Crystal record: NiTi2Ge2 (C2/m)

The starting structure is a calculated one from the Alexandria database (agm002322559).

Method
The geometry is from r2SCAN (VASP, 500 eV cutoff) under symmetry constraints. Values from the machine-learned potential SevenNet-l3i5 follow a separate relaxation.

Computing times, on virtual CPUs of a shared Intel Xeon server
Method | k-points | One run
r2SCAN (VASP) | 9×9×4 | not given
r2SCAN (GPAW) | 9×9×4 | 12 min on 8 CPUs
SevenNet-l3i5 | n/a | under 1 s on 1 CPU
One run is the wall time to compute the 10-atom cell from scratch, at fixed geometry with those k-points, plus any analysis of its bands, orbitals and charges, which differs between methods.

The properties listed below are for a state with no moment on Ni. The density of states is a broadened average over interpolated bands, and can be 20% or more from the value at the Fermi level itself.

Structure
data_NiTi2Ge2
_symmetry_space_group_name_H-M 'C2/m'
_symmetry_Int_Tables_number 12
_cell_length_a 9.425
_cell_length_b 3.834
_cell_length_c 9.164
_cell_angle_alpha 90
_cell_angle_beta 116.88
_cell_angle_gamma 90
loop_
_atom_site_label
_atom_site_fract_x
_atom_site_fract_y
_atom_site_fract_z
Ti1 0.0021 0 0.1731
Ti2 0.1791 0 0.6043
Ni1 0.2877 0 0.1609
Ge1 0.6495 0 0.0659
Ge2 0.5385 0 0.3833

Properties
Method | Formation energy (eV/atom) | Volume per atom (Å³) | Bulk modulus (GPa) | Density of states at E_F (states/eV per atom)
r2SCAN | −0.642 | 14.77 | n/a | 0.63
SevenNet-l3i5 | −0.668 | 15.01 | 132 | n/a

It has no band gap in r2SCAN, and the states at the Fermi level are mainly Ti d and Ni d.

Stability
At 0 K, SevenNet-l3i5 finds no imaginary vibration in a supercell of 40 atoms.